Relaxed structures: TiO2

A uniaxial stress strained TiO2 along [001]. Positive strain is tensile. The atoms and the rest of the lattice relaxed, so that the only stress is the imposed one.

TiO2 (C2/m), +0.5% uniaxial strain along [001], relaxed in r2SCAN (our DFT code):
{"group": "C2/m", "cell": {"a": 12.178, "b": 3.729, "c": 6.593, "beta": 107.23}, "sites": [["O", "4i", 0.0582, 0, 0.871], ["O", "4i", 0.1325, 0, 0.5033], ["O", "4i", 0.1389, 0.5, 0.2062], ["O", "4i", 0.2355, 0.5, 0.8464], ["Ti", "4i", 0.101, 0, 0.2102], ["Ti", "4i", 0.1937, 0, 0.7818]]}

TiO2 (C2/m), +0.5% uniaxial strain along [001], relaxed in PBEsol (our DFT code):
{"group": "C2/m", "cell": {"a": 12.149, "b": 3.726, "c": 6.565, "beta": 107.19}, "sites": [["O", "4i", 0.0582, 0, 0.8704], ["O", "4i", 0.1333, 0, 0.5031], ["O", "4i", 0.1387, 0.5, 0.2055], ["O", "4i", 0.2357, 0.5, 0.8477], ["Ti", "4i", 0.1013, 0, 0.2091], ["Ti", "4i", 0.1943, 0, 0.7828]]}

TiO2 (C2/m), +0.5% uniaxial strain along [001], relaxed in LDA (SIESTA):
{"group": "C2/m", "cell": {"a": 12.083, "b": 3.701, "c": 6.52, "beta": 107.24}, "sites": [["O", "4i", 0.0584, 0, 0.8716], ["O", "4i", 0.1325, 0, 0.5027], ["O", "4i", 0.1392, 0.5, 0.2054], ["O", "4i", 0.2359, 0.5, 0.8499], ["Ti", "4i", 0.1015, 0, 0.2087], ["Ti", "4i", 0.1941, 0, 0.7839]]}

TiO2 (C2/m), +1% uniaxial strain along [001], relaxed in r2SCAN (our DFT code):
{"group": "C2/m", "cell": {"a": 12.166, "b": 3.725, "c": 6.626, "beta": 107.43}, "sites": [["O", "4i", 0.0581, 0, 0.8714], ["O", "4i", 0.1321, 0, 0.5028], ["O", "4i", 0.1394, 0.5, 0.2065], ["O", "4i", 0.2351, 0.5, 0.8457], ["Ti", "4i", 0.1013, 0, 0.2108], ["Ti", "4i", 0.193, 0, 0.7807]]}

TiO2 (C2/m), +1% uniaxial strain along [001], relaxed in PBEsol (our DFT code):
{"group": "C2/m", "cell": {"a": 12.138, "b": 3.722, "c": 6.598, "beta": 107.41}, "sites": [["O", "4i", 0.0581, 0, 0.871], ["O", "4i", 0.1329, 0, 0.5027], ["O", "4i", 0.1392, 0.5, 0.2059], ["O", "4i", 0.2353, 0.5, 0.8471], ["Ti", "4i", 0.1017, 0, 0.2097], ["Ti", "4i", 0.1935, 0, 0.7818]]}

TiO2 (C2/m), +1% uniaxial strain along [001], relaxed in LDA (SIESTA):
{"group": "C2/m", "cell": {"a": 12.074, "b": 3.697, "c": 6.552, "beta": 107.52}, "sites": [["O", "4i", 0.0583, 0, 0.8722], ["O", "4i", 0.132, 0, 0.5023], ["O", "4i", 0.1397, 0.5, 0.2058], ["O", "4i", 0.2354, 0.5, 0.8495], ["Ti", "4i", 0.1019, 0, 0.2094], ["Ti", "4i", 0.1932, 0, 0.7831]]}

TiO2 (C2/m), +1.5% uniaxial strain along [001], relaxed in r2SCAN (our DFT code):
{"group": "C2/m", "cell": {"a": 12.153, "b": 3.722, "c": 6.658, "beta": 107.62}, "sites": [["O", "4i", 0.0581, 0, 0.8718], ["O", "4i", 0.1317, 0, 0.5024], ["O", "4i", 0.1397, 0.5, 0.2068], ["O", "4i", 0.2346, 0.5, 0.8449], ["Ti", "4i", 0.1016, 0, 0.2113], ["Ti", "4i", 0.1922, 0, 0.7796]]}

TiO2 (C2/m), +1.5% uniaxial strain along [001], relaxed in PBEsol (our DFT code):
{"group": "C2/m", "cell": {"a": 12.126, "b": 3.718, "c": 6.631, "beta": 107.61}, "sites": [["O", "4i", 0.058, 0, 0.8714], ["O", "4i", 0.1325, 0, 0.5022], ["O", "4i", 0.1396, 0.5, 0.2062], ["O", "4i", 0.2348, 0.5, 0.8463], ["Ti", "4i", 0.102, 0, 0.2103], ["Ti", "4i", 0.1927, 0, 0.7807]]}

TiO2 (C2/m), +1.5% uniaxial strain along [001], relaxed in LDA (SIESTA):
{"group": "C2/m", "cell": {"a": 12.063, "b": 3.693, "c": 6.585, "beta": 107.77}, "sites": [["O", "4i", 0.0582, 0, 0.8728], ["O", "4i", 0.1316, 0, 0.5019], ["O", "4i", 0.1403, 0.5, 0.2062], ["O", "4i", 0.2349, 0.5, 0.849], ["Ti", "4i", 0.1023, 0, 0.2099], ["Ti", "4i", 0.1924, 0, 0.7822]]}

TiO2 (C2/m), +1.5% uniaxial strain along [001], other dimensions held, relaxed in r2SCAN (our DFT code):
{"group": "C2/m", "cell": {"a": 12.203, "b": 3.734, "c": 6.658, "beta": 107.23}, "sites": [["O", "4i", 0.0581, 0, 0.8709], ["O", "4i", 0.1329, 0, 0.5028], ["O", "4i", 0.1393, 0.5, 0.2064], ["O", "4i", 0.2353, 0.5, 0.8448], ["Ti", "4i", 0.1011, 0, 0.211], ["Ti", "4i", 0.1929, 0, 0.7796]]}

TiO2 (C2/m), +1.5% uniaxial strain along [001], other dimensions held, relaxed in PBEsol (our DFT code):
{"group": "C2/m", "cell": {"a": 12.175, "b": 3.73, "c": 6.631, "beta": 107.2}, "sites": [["O", "4i", 0.058, 0, 0.8706], ["O", "4i", 0.1336, 0, 0.5027], ["O", "4i", 0.1392, 0.5, 0.2059], ["O", "4i", 0.2356, 0.5, 0.8463], ["Ti", "4i", 0.1014, 0, 0.2101], ["Ti", "4i", 0.1934, 0, 0.7807]]}

TiO2 (C2/m), +1.5% uniaxial strain along [001], other dimensions held, relaxed in LDA (SIESTA):
{"group": "C2/m", "cell": {"a": 12.108, "b": 3.704, "c": 6.584, "beta": 107.19}, "sites": [["O", "4i", 0.0583, 0, 0.8719], ["O", "4i", 0.1332, 0, 0.5024], ["O", "4i", 0.1395, 0.5, 0.2056], ["O", "4i", 0.2359, 0.5, 0.8491], ["Ti", "4i", 0.1015, 0, 0.2097], ["Ti", "4i", 0.1933, 0, 0.7821]]}
